Relaxed structures: PdPb2

The amount of Pt in PdPb2 was varied, by putting it in place of one Pd atom in cells of 24 and 12 atoms. In each cell the atoms and the lattice relaxed.

Pt substituting for Pd in PdPb2 (I4/mcm), 12.5% Pt, relaxed in r2SCAN (VASP):
{"group": "I422", "cell": {"a": 9.823, "c": 11.807}, "sites": [["Pb", "16k", 0.0867, 0.2506, 0.1248], ["Pb", "16k", 0.087, 0.2488, 0.6247], ["Pd", "2a", 0, 0, 0], ["Pd", "4c", 0, 0.5, 0], ["Pd", "4d", 0, 0.5, 0.25], ["Pd", "4e", 0, 0, 0.2483], ["Pt", "2b", 0, 0, 0.5]]}

Pt substituting for Pd in PdPb2 (I4/mcm), 12.5% Pt, relaxed in PBEsol (VASP):
{"group": "I422", "cell": {"a": 9.742, "c": 11.608}, "sites": [["Pb", "16k", 0.0871, 0.2502, 0.125], ["Pb", "16k", 0.0878, 0.2496, 0.6247], ["Pd", "2a", 0, 0, 0], ["Pd", "4c", 0, 0.5, 0], ["Pd", "4d", 0, 0.5, 0.25], ["Pd", "4e", 0, 0, 0.2495], ["Pt", "2b", 0, 0, 0.5]]}

Pt substituting for Pd in PdPb2 (I4/mcm), 25% Pt, relaxed in r2SCAN (VASP):
{"group": "P422", "cell": {"a": 6.952, "c": 5.895}, "sites": [["Pb", "8p", 0.1622, 0.3369, 0.7506], ["Pd", "1b", 0, 0, 0.5], ["Pd", "1c", 0.5, 0.5, 0], ["Pd", "1d", 0.5, 0.5, 0.5], ["Pt", "1a", 0, 0, 0]]}

Pt substituting for Pd in PdPb2 (I4/mcm), 25% Pt, relaxed in PBEsol (VASP):
{"group": "P422", "cell": {"a": 6.893, "c": 5.804}, "sites": [["Pb", "8p", 0.1621, 0.3378, 0.7502], ["Pd", "1b", 0, 0, 0.5], ["Pd", "1c", 0.5, 0.5, 0], ["Pd", "1d", 0.5, 0.5, 0.5], ["Pt", "1a", 0, 0, 0]]}
